Relaxed structures: Ni3Zn3Sn2

In Ni3Zn3Sn2, every Sn atom was replaced by In or Pb. Each began in the structure of Ni3Zn3Sn2, and the atoms and the lattice relaxed within its symmetry.

Ni3Zn3Pb2 (Pmm2), held on the lattice of Ni3Zn3Sn2, relaxed in PBE (VASP):
{"group": "Pmm2", "cell": {"a": 4.326, "b": 5.713, "c": 4.9}, "sites": [["Ni", "1c", 0.5, 0, 0.2937], ["Ni", "2g", 0, 0.2324, 0.1292], ["Pb", "1a", 0, 0, 0.6058], ["Pb", "1d", 0.5, 0.5, 0.352], ["Zn", "1b", 0, 0.5, 0.7514], ["Zn", "2h", 0.5, 0.2329, 0.8694]]}
